Relaxed structures: CaPd2O4

One point defect at a time was put into CaPd2O4: Ca vacancy; Ca-on-Pd antisite. The perfect cell has 28 atoms. Its lattice was held, and the atoms relaxed.

CaPd2O4 (I41/a), relaxed in r2SCAN (VASP):
{"group": "I4_1/a", "origin": 2, "cell": {"a": 5.762, "c": 10.228}, "sites": [["Ca", "4a", 0, 0.25, 0.125], ["O", "16f", 0.1519, 0.045, 0.3289], ["Pd", "8d", 0, 0, 0.5]]}

CaPd2O4 (started in I41/a), relaxed in PBEsol (Quantum ESPRESSO) (doubtful: it relaxed to a cell whose proportions differ from the given one's by over 8%):
{"group": "C2/c", "cell": {"a": 8.095, "b": 10.221, "c": 5.724, "beta": 135.0}, "sites": [["Ca", "4e", 0, 0.375, 0.75], ["O", "8f", 0.1535, 0.1709, 0.7007], ["O", "8f", 0.2029, 0.4209, 0.6064], ["Pd", "4a", 0, 0, 0], ["Pd", "4d", 0.25, 0.25, 0.5]]}

CaPd2O4 (started in I41/a), relaxed in SOGGA (VASP):
{"group": "C2/c", "cell": {"a": 8.062, "b": 10.165, "c": 5.701, "beta": 135.0}, "sites": [["Ca", "4e", 0, 0.375, 0.75], ["O", "8f", 0.1523, 0.1708, 0.6981], ["O", "8f", 0.2042, 0.4208, 0.6065], ["Pd", "4a", 0, 0, 0], ["Pd", "4d", 0.25, 0.25, 0.5]]}

CaPd2O4 (I41/a), relaxed in AM05 (SIESTA):
{"group": "I4_1/a", "origin": 2, "cell": {"a": 5.746, "c": 10.202}, "sites": [["Ca", "4b", 0, 0.25, 0.625], ["O", "16f", 0.1527, 0.0455, 0.8291], ["Pd", "8c", 0, 0, 0]]}

A neutral Ca vacancy in CaPd2O4 (I41/a), 28-atom cell, relaxed in r2SCAN (VASP):
{"group": "C2", "cell": {"a": 8.149, "b": 10.228, "c": 8.149, "beta": 90.0}, "sites": [["Ca", "2b", 0, 0.9957, 0.5], ["Ca", "4c", 0.2353, 0.7473, 0.7492], ["O", "4c", 0.0105, 0.2958, 0.8047], ["O", "4c", 0.0475, 0.7929, 0.3225], ["O", "4c", 0.0688, 0.5474, 0.6934], ["O", "4c", 0.0851, 0.0496, 0.2324], ["O", "4c", 0.1692, 0.1968, 0.5306], ["O", "4c", 0.1934, 0.9587, 0.9258], ["O", "4c", 0.2063, 0.7176, 0.0291], ["O", "4c", 0.2332, 0.4444, 0.4214], ["Pd", "4c", 0.1069, 0.1307, 0.8729], ["Pd", "4c", 0.1173, 0.3718, 0.6138], ["Pd", "4c", 0.1411, 0.6173, 0.366], ["Pd", "4c", 0.1455, 0.8818, 0.1346]]}

A neutral Ca vacancy in CaPd2O4 (I41/a), 28-atom cell, relaxed in PBEsol (Quantum ESPRESSO) (doubtful: it relaxed to a cell whose proportions differ from the given one's by over 8%):
{"group": "C2", "cell": {"a": 8.095, "b": 10.221, "c": 8.095, "beta": 90.0}, "sites": [["Ca", "2b", 0, 0.9964, 0.5], ["Ca", "4c", 0.2364, 0.7474, 0.7486], ["O", "4c", 0.0102, 0.2949, 0.8059], ["O", "4c", 0.0435, 0.7927, 0.3236], ["O", "4c", 0.07, 0.547, 0.6984], ["O", "4c", 0.0835, 0.0491, 0.2332], ["O", "4c", 0.1697, 0.1979, 0.5281], ["O", "4c", 0.1983, 0.9587, 0.9255], ["O", "4c", 0.2031, 0.7173, 0.0271], ["O", "4c", 0.2338, 0.4453, 0.4219], ["Pd", "4c", 0.1097, 0.1302, 0.8732], ["Pd", "4c", 0.1181, 0.3721, 0.6155], ["Pd", "4c", 0.1394, 0.6179, 0.3675], ["Pd", "4c", 0.1429, 0.8812, 0.134]]}

A neutral Ca vacancy in CaPd2O4 (I41/a), 28-atom cell, relaxed in SOGGA (VASP):
{"group": "C2", "cell": {"a": 8.062, "b": 10.165, "c": 8.062, "beta": 90.0}, "sites": [["Ca", "2b", 0, 0.9968, 0.5], ["Ca", "4c", 0.2371, 0.7478, 0.7493], ["O", "4c", 0.0126, 0.2942, 0.8067], ["O", "4c", 0.0434, 0.7931, 0.3235], ["O", "4c", 0.0696, 0.5463, 0.6999], ["O", "4c", 0.0823, 0.0487, 0.2314], ["O", "4c", 0.1707, 0.1985, 0.529], ["O", "4c", 0.1996, 0.9587, 0.9262], ["O", "4c", 0.2015, 0.7166, 0.0284], ["O", "4c", 0.2318, 0.4463, 0.4228], ["Pd", "4c", 0.1112, 0.1297, 0.8733], ["Pd", "4c", 0.1184, 0.3723, 0.6163], ["Pd", "4c", 0.1378, 0.6185, 0.3685], ["Pd", "4c", 0.1415, 0.8808, 0.1333]]}

A neutral Ca vacancy in CaPd2O4 (I41/a), 28-atom cell, relaxed in AM05 (SIESTA):
{"group": "C2", "cell": {"a": 8.126, "b": 10.202, "c": 8.126, "beta": 90.0}, "sites": [["Ca", "2b", 0, 0.9962, 0.5], ["Ca", "4c", 0.2358, 0.7474, 0.7492], ["O", "4c", 0.0109, 0.2955, 0.8049], ["O", "4c", 0.0457, 0.7927, 0.3239], ["O", "4c", 0.0692, 0.5471, 0.695], ["O", "4c", 0.0839, 0.0495, 0.2328], ["O", "4c", 0.1694, 0.1972, 0.5289], ["O", "4c", 0.1955, 0.9588, 0.9264], ["O", "4c", 0.2042, 0.7174, 0.0291], ["O", "4c", 0.2334, 0.4448, 0.4219], ["Pd", "4c", 0.1085, 0.1306, 0.873], ["Pd", "4c", 0.1178, 0.3718, 0.6143], ["Pd", "4c", 0.1405, 0.6176, 0.3674], ["Pd", "4c", 0.144, 0.8815, 0.1351]]}

A neutral Ca-on-Pd antisite in CaPd2O4 (I41/a), 28-atom cell, relaxed in r2SCAN (VASP):
28
Lattice="-2.8811 2.8811 5.1139 2.8811 -2.8811 5.1139 5.7622 5.7622 0" pbc="T T T"
Pd 2.94 1.553 1.295
Pd 2.881 4.322 1.278
O 1.344 0.633 1.971
O 4.588 4.902 2.083
Ca 0.048 2.879 2.541
Ca 5.757 2.897 2.573
O 3.799 1.72 3.047
O 2.04 4.074 3.035
Pd 1.441 0 3.835
Pd 1.441 5.762 3.835
Pd 4.26 5.754 3.835
O 0.972 1.795 4.393
O 6.603 1.689 4.636
O 4.844 4.042 4.624
O -0.835 4.085 4.664
Ca 2.887 2.865 5.098
Ca 8.595 2.883 5.13
O 4.056 0.86 5.588
O 1.732 4.929 5.579
O 3.841 6.526 5.575
O 1.537 -0.633 5.7
Ca 0 1.441 6.392
Pd 5.703 4.209 6.376
O 1.921 2.117 7.21
O 4.03 3.714 7.206
O 6.598 4.558 8.121
O -0.972 1.086 8.391
Pd 1.503 2.89 8.95

A neutral Ca-on-Pd antisite in CaPd2O4 (I41/a), 28-atom cell, relaxed in PBEsol (Quantum ESPRESSO) (doubtful: it relaxed to a cell whose proportions differ from the given one's by over 8%):
28
Lattice="-2.8622 2.8622 5.1103 2.8622 -2.8622 5.1103 5.7243 5.7243 0" pbc="T T T"
Pd 2.926 1.533 1.29
Pd 2.862 4.293 1.278
O 1.317 0.641 1.973
O 4.564 4.872 2.088
Ca 0.056 2.849 2.542
Ca 5.718 2.886 2.567
O 3.786 1.71 3.04
O 2.018 4.035 3.029
Pd 1.431 0 3.833
Pd 1.431 5.724 3.833
Pd 4.233 5.729 3.836
O 0.971 1.797 4.402
O 6.568 1.689 4.637
O 4.801 4.015 4.625
O -0.836 4.035 4.663
Ca 2.869 2.838 5.098
Ca 8.53 2.875 5.124
O 4.023 0.853 5.578
O 1.739 4.889 5.571
O 3.807 6.506 5.577
O 1.545 -0.641 5.693
Ca 0 1.431 6.388
Pd 5.661 4.191 6.376
O 1.918 2.081 7.199
O 3.985 3.698 7.204
O 6.56 4.551 8.113
O -0.971 1.065 8.374
Pd 1.491 2.857 8.94

A neutral Ca-on-Pd antisite in CaPd2O4 (I41/a), 28-atom cell, relaxed in SOGGA (VASP):
28
Lattice="-2.8504 2.8504 5.0823 2.8504 -2.8504 5.0823 5.7007 5.7007 0" pbc="T T T"
Pd 2.912 1.525 1.284
Pd 2.85 4.276 1.271
O 1.318 0.632 1.963
O 4.54 4.857 2.073
Ca 0.058 2.838 2.526
Ca 5.69 2.87 2.551
O 3.762 1.695 3.025
O 2.021 4.027 3.014
Pd 1.425 0 3.812
Pd 1.425 5.701 3.812
Pd 4.216 5.703 3.811
O 0.972 1.785 4.371
O 6.53 1.674 4.61
O -0.826 4.027 4.639
O 4.789 4.005 4.598
Ca 2.861 2.831 5.072
Ca 8.493 2.862 5.098
O 1.722 4.875 5.541
O 3.787 6.467 5.539
O 4.011 0.844 5.551
O 1.533 -0.632 5.66
Pd 5.639 4.175 6.339
Ca 0 1.425 6.353
O 1.913 2.084 7.167
O 3.979 3.676 7.165
O 6.527 4.524 8.066
O -0.972 1.065 8.334
Pd 1.485 2.848 8.895

A neutral Ca-on-Pd antisite in CaPd2O4 (I41/a), 28-atom cell, relaxed in AM05 (SIESTA):
28
Lattice="-2.8729 2.8729 5.1011 2.8729 -2.8729 5.1011 5.7457 5.7457 0" pbc="T T T"
Pd 2.936 1.541 1.287
Pd 2.873 4.309 1.275
O 1.336 0.631 1.963
O 4.571 4.893 2.082
Ca 0.058 2.864 2.533
Ca 5.739 2.896 2.567
O 3.798 1.71 3.035
O 2.031 4.059 3.025
Pd 1.436 0 3.826
Pd 1.436 5.746 3.826
Pd 4.241 5.745 3.829
O 0.977 1.796 4.384
O 6.588 1.687 4.626
O 4.82 4.036 4.617
O -0.832 4.063 4.652
Ca 2.88 2.85 5.085
Ca 8.56 2.882 5.118
O 4.048 0.852 5.569
O 1.739 4.914 5.564
O 3.819 6.524 5.565
O 1.537 -0.631 5.688
Ca 0 1.436 6.376
Pd 5.683 4.205 6.364
O 1.927 2.094 7.187
O 4.007 3.705 7.189
O 6.577 4.555 8.1
O -0.977 1.077 8.368
Pd 1.505 2.874 8.923
